Relaxed structures: MgCu2Zn10

In MgCu2Zn10, one Cu atom in 4 (site 2 of 2) was replaced by Co, Pt or Au. All runs used one cell of 26 atoms, in which the atoms and the lattice relaxed.

MgCu2Zn10 (P-1), relaxed in r2SCAN (doubtful: the k-mesh, or the interpolation on it, may be too coarse):
{"group": "P-1", "cell": {"a": 5.042, "b": 6.437, "c": 6.649, "alpha": 82.44, "beta": 70.03, "gamma": 67.66}, "sites": [["Cu", "1c", 0, 0.5, 0], ["Cu", "1e", 0.5, 0.5, 0], ["Mg", "1a", 0, 0, 0], ["Zn", "1b", 0, 0, 0.5], ["Zn", "1f", 0.5, 0, 0.5], ["Zn", "2i", 0.0227, 0.642, 0.3373], ["Zn", "2i", 0.2844, 0.2189, 0.2137], ["Zn", "2i", 0.3313, 0.6416, 0.6616], ["Zn", "2i", 0.4957, 0.219, 0.7864]]}

MgCu2Zn10 (P-1), relaxed in PBEsol (doubtful: the k-mesh, or the interpolation on it, may be too coarse):
{"group": "P-1", "cell": {"a": 5.022, "b": 6.399, "c": 6.648, "alpha": 82.37, "beta": 69.86, "gamma": 67.66}, "sites": [["Cu", "1c", 0, 0.5, 0], ["Cu", "1e", 0.5, 0.5, 0], ["Mg", "1a", 0, 0, 0], ["Zn", "1b", 0, 0, 0.5], ["Zn", "1f", 0.5, 0, 0.5], ["Zn", "2i", 0.0204, 0.6422, 0.3371], ["Zn", "2i", 0.2847, 0.2182, 0.2132], ["Zn", "2i", 0.3336, 0.642, 0.662], ["Zn", "2i", 0.4956, 0.2185, 0.7869]]}

MgCu2Zn10 (P-1), relaxed in r2SCAN+rVV10 (doubtful: the k-mesh, or the interpolation on it, may be too coarse):
{"group": "P-1", "cell": {"a": 5.017, "b": 6.413, "c": 6.621, "alpha": 82.41, "beta": 69.9, "gamma": 67.68}, "sites": [["Cu", "1c", 0, 0.5, 0], ["Cu", "1e", 0.5, 0.5, 0], ["Mg", "1a", 0, 0, 0], ["Zn", "1b", 0, 0, 0.5], ["Zn", "1f", 0.5, 0, 0.5], ["Zn", "2i", 0.0214, 0.6422, 0.3377], ["Zn", "2i", 0.2844, 0.2187, 0.2137], ["Zn", "2i", 0.3324, 0.6418, 0.6612], ["Zn", "2i", 0.4958, 0.2189, 0.7865]]}

MgCu2Zn10 (P-1), relaxed in HSE06 (doubtful: the k-mesh, or the interpolation on it, may be too coarse):
{"group": "P-1", "cell": {"a": 5.126, "b": 6.536, "c": 6.76, "alpha": 82.56, "beta": 70.48, "gamma": 67.67}, "sites": [["Cu", "1c", 0, 0.5, 0], ["Cu", "1e", 0.5, 0.5, 0], ["Mg", "1a", 0, 0, 0], ["Zn", "1b", 0, 0, 0.5], ["Zn", "1f", 0.5, 0, 0.5], ["Zn", "2i", 0.026, 0.642, 0.3356], ["Zn", "2i", 0.285, 0.2187, 0.2127], ["Zn", "2i", 0.3287, 0.6412, 0.663], ["Zn", "2i", 0.4951, 0.2185, 0.7878]]}

Co substituting for Cu (site 2 of 2) in MgCu2Zn10 (P-1), 1 in 4, relaxed in r2SCAN (doubtful: the k-mesh, or the interpolation on it, may be too coarse):
26
Lattice="2.4665 -5.964 0.023 -2.447 -0.0161 6.1163 -7.6569 -6.0719 -0.1128" pbc="T T T"
Cu -3.877 -9.003 -0.061
Cu -3.828 -3.036 -0.056
Mg -2.595 -6.018 -0.045
Co 1.233 -2.982 0.012
Mg 0 0 0
Zn -5.175 -7.351 1.203
Zn -0.049 -7.319 1.313
Zn -5.107 -4.723 1.251
Zn -0.001 -4.655 1.306
Zn -5.245 -9.891 1.946
Zn -2.606 -8.138 2.031
Zn -2.627 -3.883 2.048
Zn 0.015 -2.112 2.004
Zn -6.356 -6.053 3.006
Zn -3.819 -6.026 3.013
Zn -1.281 -5.999 3.021
Zn -1.223 -0.008 3.058
Zn -7.652 -9.94 4.022
Zn -5.01 -8.169 3.979
Zn -5.032 -3.914 3.996
Zn -2.392 -2.161 4.081
Zn -7.636 -7.397 4.72
Zn -7.588 -4.733 4.714
Zn -2.53 -7.329 4.775
Zn -2.462 -4.701 4.823
Cu -3.76 -3.049 6.087

Co substituting for Cu (site 2 of 2) in MgCu2Zn10 (P-1), 1 in 4, relaxed in PBEsol (doubtful: the k-mesh, or the interpolation on it, may be too coarse):
26
Lattice="2.4551 -5.9239 0.0191 -2.4483 -0.0171 6.1207 -7.6232 -6.0318 -0.0968" pbc="T T T"
Cu -3.86 -8.943 -0.052
Mg -2.584 -5.978 -0.039
Cu -3.812 -3.016 -0.048
Co 1.228 -2.962 0.01
Mg 0 0 0
Zn -5.154 -7.297 1.212
Zn -0.054 -7.265 1.31
Zn -5.085 -4.694 1.259
Zn -0.004 -4.63 1.304
Zn -5.215 -9.825 1.955
Zn -2.594 -8.085 2.037
Zn 0.016 -2.104 2.011
Zn -2.604 -3.857 2.053
Zn -6.335 -6.011 3.016
Zn -3.808 -5.986 3.021
Zn -1.281 -5.961 3.027
Zn -1.224 -0.009 3.06
Zn -7.632 -9.869 4.032
Zn -5.012 -8.116 3.99
Zn -5.023 -3.887 4.006
Zn -2.402 -2.147 4.088
Zn -7.613 -7.343 4.739
Zn -7.563 -4.708 4.733
Zn -2.532 -7.278 4.784
Zn -2.463 -4.676 4.831
Cu -3.756 -3.03 6.095

Co substituting for Cu (site 2 of 2) in MgCu2Zn10 (P-1), 1 in 4, relaxed in r2SCAN+rVV10 (doubtful: the k-mesh, or the interpolation on it, may be too coarse):
26
Lattice="2.4568 -5.9408 0.0201 -2.4438 -0.0158 6.093 -7.6147 -6.0433 -0.0997" pbc="T T T"
Cu -3.853 -8.964 -0.055
Mg -2.579 -5.992 -0.04
Cu -3.807 -3.022 -0.05
Co 1.228 -2.97 0.01
Mg 0 0 0
Zn -5.143 -7.318 1.209
Zn -0.049 -7.289 1.311
Zn -5.081 -4.703 1.25
Zn -0.002 -4.641 1.3
Zn -5.209 -9.85 1.95
Zn -2.589 -8.104 2.031
Zn -2.609 -3.868 2.047
Zn 0.017 -2.107 2.004
Zn -6.326 -6.024 2.999
Zn -3.801 -6 3.007
Zn -1.276 -5.976 3.014
Zn -1.222 -0.008 3.047
Zn -7.619 -9.893 4.01
Zn -4.993 -8.132 3.967
Zn -5.013 -3.895 3.983
Zn -2.393 -2.15 4.064
Zn -7.6 -7.359 4.714
Zn -7.553 -4.711 4.702
Zn -2.521 -7.297 4.763
Zn -2.459 -4.682 4.804
Cu -3.749 -3.035 6.068

Co substituting for Cu (site 2 of 2) in MgCu2Zn10 (P-1), 1 in 4, relaxed in HSE06 (doubtful: the k-mesh, or the interpolation on it, may be too coarse):
26
Lattice="2.5089 -6.0563 0.0268 -2.4636 -0.0094 6.1969 -7.7871 -6.1654 -0.1524" pbc="T T T"
Cu -3.939 -9.14 -0.088
Mg -2.639 -6.111 -0.063
Cu -3.894 -3.083 -0.076
Co 1.254 -3.028 0.013
Mg 0 0 0
Zn -5.281 -7.464 1.169
Zn -5.187 -4.793 1.245
Zn -0.043 -7.425 1.314
Zn 0.015 -4.715 1.317
Zn -5.342 -10.039 1.909
Zn -2.654 -8.255 2.029
Zn 0.02 -2.137 1.998
Zn -2.667 -3.939 2.059
Zn -6.452 -6.14 3.023
Zn -3.871 -6.116 3.036
Zn -1.289 -6.091 3.048
Zn -1.232 -0.005 3.098
Zn -5.075 -8.292 4.012
Zn -5.088 -3.976 4.042
Zn -7.762 -10.095 4.074
Zn -2.4 -2.192 4.162
Zn -7.757 -7.516 4.754
Zn -2.555 -7.438 4.826
Zn -7.699 -4.806 4.757
Zn -2.461 -4.767 4.902
Cu -3.803 -3.091 6.159

Pt substituting for Cu (site 2 of 2) in MgCu2Zn10 (P-1), 1 in 4, relaxed in r2SCAN (doubtful: the k-mesh, or the interpolation on it, may be too coarse):
26
Lattice="2.491 -5.9342 -0.0416 -2.6449 -0.0212 6.3192 -7.6962 -6.0283 0.1177" pbc="T T T"
Mg -2.603 -5.981 0.038
Cu -1.393 -3.049 0.021
Pt 1.245 -2.967 -0.021
Mg 0 0 0
Cu -3.812 -8.914 0.055
Cu -3.848 -3.014 0.059
Zn -5.123 -7.278 1.429
Zn -0.091 -7.27 1.361
Zn -5.141 -4.705 1.402
Zn -0.114 -4.672 1.369
Zn -0.039 -2.121 2.123
Zn -5.118 -9.83 2.198
Zn -2.549 -8.112 2.166
Zn -2.604 -3.87 2.161
Zn -6.474 -6.011 3.218
Zn -3.925 -5.992 3.198
Zn -1.377 -5.973 3.177
Zn -1.322 -0.011 3.16
Zn -5.246 -8.114 4.234
Zn -5.301 -3.872 4.229
Zn -2.732 -2.154 4.197
Zn -7.811 -9.863 4.272
Zn -7.736 -7.312 5.026
Zn -2.709 -7.279 4.993
Zn -7.759 -4.713 5.035
Zn -2.727 -4.705 4.966

Pt substituting for Cu (site 2 of 2) in MgCu2Zn10 (P-1), 1 in 4, relaxed in PBEsol (doubtful: the k-mesh, or the interpolation on it, may be too coarse):
26
Lattice="2.4763 -5.8994 -0.0363 -2.6174 -0.0216 6.3007 -7.6687 -6.0003 0.0959" pbc="T T T"
Cu -3.806 -8.866 0.043
Mg -2.596 -5.95 0.03
Cu -3.834 -3 0.048
Cu -1.386 -3.033 0.016
Pt 1.238 -2.95 -0.018
Mg 0 0 0
Zn -5.107 -7.236 1.409
Zn -0.092 -7.228 1.35
Zn -5.121 -4.68 1.387
Zn -0.112 -4.651 1.363
Zn -2.598 -3.851 2.149
Zn -0.04 -2.107 2.12
Zn -5.119 -9.779 2.183
Zn -2.553 -8.064 2.152
Zn -6.444 -5.978 3.196
Zn -3.905 -5.961 3.18
Zn -1.366 -5.943 3.165
Zn -1.309 -0.011 3.15
Zn -7.77 -9.815 4.24
Zn -5.212 -8.07 4.212
Zn -5.257 -3.857 4.209
Zn -2.691 -2.142 4.178
Zn -7.698 -7.27 4.997
Zn -2.688 -7.242 4.973
Zn -7.718 -4.693 5.01
Zn -2.703 -4.686 4.952

Pt substituting for Cu (site 2 of 2) in MgCu2Zn10 (P-1), 1 in 4, relaxed in r2SCAN+rVV10 (doubtful: the k-mesh, or the interpolation on it, may be too coarse):
26
Lattice="2.4761 -5.9126 -0.0393 -2.6254 -0.0217 6.2821 -7.6619 -6.0112 0.1083" pbc="T T T"
Cu -3.799 -8.886 0.05
Mg -2.593 -5.962 0.034
Cu -1.387 -3.038 0.019
Pt 1.238 -2.956 -0.02
Mg 0 0 0
Cu -3.831 -3.006 0.054
Zn -5.1 -7.255 1.416
Zn -0.094 -7.244 1.352
Zn -5.118 -4.692 1.388
Zn -0.116 -4.658 1.361
Zn -2.596 -3.858 2.15
Zn -0.042 -2.113 2.116
Zn -5.1 -9.798 2.185
Zn -2.541 -8.084 2.154
Zn -1.313 -0.011 3.141
Zn -6.442 -5.994 3.192
Zn -3.906 -5.973 3.176
Zn -1.369 -5.951 3.16
Zn -7.77 -9.833 4.235
Zn -5.215 -8.088 4.201
Zn -5.27 -3.861 4.197
Zn -2.712 -2.147 4.166
Zn -2.712 -4.69 4.935
Zn -7.696 -7.288 4.99
Zn -2.693 -7.253 4.963
Zn -7.717 -4.702 5

Pt substituting for Cu (site 2 of 2) in MgCu2Zn10 (P-1), 1 in 4, relaxed in HSE06 (doubtful: the k-mesh, or the interpolation on it, may be too coarse):
26
Lattice="2.5244 -6.0188 -0.0458 -2.6946 -0.0238 6.4378 -7.8011 -6.115 0.1388" pbc="T T T"
Mg -2.638 -6.067 0.046
Pt 1.262 -3.009 -0.023
Mg 0 0 0
Cu -3.876 -9.05 0.074
Cu -3.901 -3.057 0.069
Zn -0.09 -7.378 1.38
Zn -5.215 -4.772 1.44
Zn -0.098 -4.743 1.368
Zn -5.219 -7.384 1.463
Zn -0.01 -2.153 2.141
Zn -5.221 -9.982 2.229
Zn -2.591 -8.227 2.203
Zn -2.624 -3.928 2.193
Zn -1.399 -6.065 3.22
Zn -1.347 -0.012 3.219
Zn -6.573 -6.092 3.311
Zn -3.986 -6.079 3.265
Zn -5.347 -8.23 4.338
Zn -5.38 -3.93 4.328
Zn -2.751 -2.176 4.301
Zn -7.961 -10.005 4.39
Zn -2.756 -7.385 5.091
Zn -2.752 -4.774 5.067
Zn -7.873 -7.415 5.163
Zn -7.882 -4.78 5.151
Cu -4.096 -3.107 6.457

Au substituting for Cu (site 2 of 2) in MgCu2Zn10 (P-1), 1 in 4, relaxed in r2SCAN (doubtful: the k-mesh, or the interpolation on it, may be too coarse):
26
Lattice="2.5229 -5.9496 -0.0467 -2.6671 -0.0129 6.324 -7.7316 -6.0195 0.1233" pbc="T T T"
Mg -2.604 -5.985 0.038
Cu -1.4 -3.045 0.037
Au 1.261 -2.975 -0.023
Mg 0 0 0
Cu -3.866 -3.01 0.062
Zn -5.096 -7.288 1.443
Zn -0.096 -7.275 1.366
Zn -5.154 -4.7 1.396
Zn -0.147 -4.682 1.398
Zn -5.045 -9.814 2.241
Zn -2.551 -8.118 2.163
Zn -2.615 -3.864 2.178
Zn -0.114 -2.124 2.161
Zn -6.496 -6.019 3.178
Zn -3.938 -5.991 3.2
Zn -1.379 -5.963 3.223
Zn -1.334 -0.006 3.162
Zn -7.762 -9.858 4.24
Zn -5.261 -8.118 4.223
Zn -5.325 -3.864 4.237
Zn -2.831 -2.168 4.16
Zn -7.729 -7.3 5.002
Zn -2.722 -7.282 5.004
Zn -7.78 -4.708 5.035
Zn -2.78 -4.695 4.957
Cu -6.476 -8.937 6.364

Au substituting for Cu (site 2 of 2) in MgCu2Zn10 (P-1), 1 in 4, relaxed in PBEsol (doubtful: the k-mesh, or the interpolation on it, may be too coarse):
26
Lattice="2.5067 -5.9153 -0.0412 -2.6425 -0.0155 6.3173 -7.6925 -5.9893 0.1121" pbc="T T T"
Mg -2.593 -5.952 0.035
Cu -1.39 -3.033 0.033
Au 1.253 -2.958 -0.021
Mg 0 0 0
Cu -3.846 -2.995 0.056
Zn -5.073 -7.24 1.432
Zn -0.09 -7.233 1.358
Zn -5.132 -4.674 1.39
Zn -0.141 -4.663 1.393
Zn -5.053 -9.765 2.238
Zn -2.547 -8.072 2.16
Zn -2.604 -3.849 2.167
Zn -0.103 -2.112 2.16
Zn -6.459 -5.983 3.175
Zn -3.914 -5.96 3.194
Zn -1.369 -5.937 3.214
Zn -1.321 -0.008 3.159
Zn -7.725 -9.808 4.228
Zn -5.224 -8.072 4.221
Zn -5.282 -3.848 4.228
Zn -2.775 -2.155 4.151
Zn -7.687 -7.257 4.996
Zn -2.696 -7.246 4.998
Zn -7.738 -4.687 5.03
Zn -2.756 -4.68 4.956
Cu -6.439 -8.888 6.355

Au substituting for Cu (site 2 of 2) in MgCu2Zn10 (P-1), 1 in 4, relaxed in r2SCAN+rVV10 (doubtful: the k-mesh, or the interpolation on it, may be too coarse):
26
Lattice="2.5117 -5.93 -0.0444 -2.6474 -0.0117 6.2916 -7.6897 -5.9964 0.1152" pbc="T T T"
Mg -2.589 -5.963 0.035
Cu -1.39 -3.034 0.034
Au 1.256 -2.965 -0.022
Mg 0 0 0
Cu -3.845 -2.998 0.058
Zn -5.067 -7.258 1.43
Zn -0.091 -7.249 1.357
Zn -5.127 -4.681 1.387
Zn -0.142 -4.668 1.39
Zn -5.023 -9.781 2.228
Zn -2.537 -8.088 2.154
Zn -2.6 -3.851 2.166
Zn -0.11 -2.116 2.153
Zn -1.324 -0.006 3.146
Zn -6.458 -5.995 3.159
Zn -3.913 -5.969 3.181
Zn -1.367 -5.943 3.204
Zn -2.802 -2.157 4.134
Zn -7.715 -9.822 4.209
Zn -5.226 -8.087 4.196
Zn -5.288 -3.85 4.208
Zn -2.759 -4.681 4.932
Zn -7.684 -7.271 4.973
Zn -2.699 -7.257 4.976
Zn -7.735 -4.69 5.005
Cu -6.435 -8.904 6.329

Au substituting for Cu (site 2 of 2) in MgCu2Zn10 (P-1), 1 in 4, relaxed in HSE06 (doubtful: the k-mesh, or the interpolation on it, may be too coarse):
26
Lattice="2.5453 -6.0354 -0.0499 -2.721 -0.0236 6.4641 -7.828 -6.1182 0.1613" pbc="T T T"
Cu -1.409 -3.096 0.041
Au 1.273 -3.018 -0.025
Mg 0 0 0
Mg -2.641 -6.077 0.056
Cu -3.914 -3.059 0.081
Zn -0.093 -7.391 1.389
Zn -5.23 -4.773 1.449
Zn -0.138 -4.763 1.408
Zn -5.194 -7.397 1.499
Zn -2.591 -8.247 2.217
Zn -2.633 -3.93 2.222
Zn -0.062 -2.159 2.196
Zn -5.161 -9.976 2.303
Zn -1.361 -0.012 3.232
Zn -6.591 -6.099 3.3
Zn -4.002 -6.089 3.288
Zn -1.412 -6.078 3.275
Zn -2.842 -2.201 4.273
Zn -7.941 -10.018 4.379
Zn -5.371 -8.247 4.353
Zn -5.413 -3.93 4.358
Zn -2.774 -7.405 5.126
Zn -2.809 -4.78 5.077
Zn -7.865 -7.415 5.168
Zn -7.911 -4.786 5.187
Cu -6.595 -9.081 6.534
